Relaxed structures: CaMoO4

Films of CaMoO4 with (001) faces were cut to different thicknesses. Each has the bulk's composition, and bare surfaces. The in-plane lattice was held at the bulk's, and all atoms relaxed.

The (001) surface of CaMoO4 (I41/a), 5.7 Å film, relaxed in PBEsol (VASP):
12
Lattice="5.2103 0 0 0 5.2103 0 0 0 17.7653" pbc="T T F"
O 1.104 1.699 6.566
O 4.106 3.511 6.566
Ca 2.605 0 7.577
Mo 0 2.605 7.574
O 4.227 1.338 8.439
O 0.983 3.872 8.439
O 1.622 1.338 9.327
O 3.588 3.872 9.327
Ca 0 0 10.189
Mo 2.605 2.605 10.191
O 3.709 1.699 11.199
O 1.501 3.511 11.199

The (001) surface of CaMoO4 (I41/a), 8.5 Å film, relaxed in PBEsol (VASP):
18
Lattice="5.2103 0 0 0 5.2103 0 0 0 20.5917" pbc="T T F"
O 1.152 1.735 6.55
O 4.058 3.475 6.55
Mo 0 2.605 7.542
Ca 2.605 0 7.569
O 4.31 1.306 8.431
O 0.901 3.905 8.431
O 1.739 1.377 9.337
O 3.472 3.833 9.337
Ca 0 0 10.296
Mo 2.605 2.605 10.296
O 3.833 1.739 11.255
O 1.377 3.472 11.255
O 1.306 0.901 12.161
O 3.905 4.31 12.161
Mo 2.605 0 13.05
Ca 0 2.605 13.022
O 3.475 1.152 14.042
O 1.735 4.058 14.042

The (001) surface of CaMoO4 (I41/a), 11.3 Å film, relaxed in PBEsol (VASP):
24
Lattice="5.2103 0 0 0 5.2103 0 0 0 23.4182" pbc="T T F"
O 1.146 1.729 6.545
O 4.064 3.482 6.545
Mo 0 2.605 7.538
Ca 2.605 0 7.567
O 4.303 1.317 8.435
O 0.908 3.893 8.435
O 1.745 1.346 9.33
O 3.465 3.864 9.33
Ca 0 0 10.281
Mo 2.605 2.605 10.266
O 3.851 1.81 11.25
O 1.36 3.4 11.25
O 1.36 0.795 12.169
O 3.851 4.415 12.169
Ca 0 2.605 13.137
Mo 2.605 0 13.152
O 3.465 1.259 14.088
O 1.745 3.951 14.088
O 0.908 1.288 14.983
O 4.303 3.923 14.983
Mo 0 0 15.88
Ca 2.605 2.605 15.851
O 4.064 0.876 16.873
O 1.146 4.334 16.873
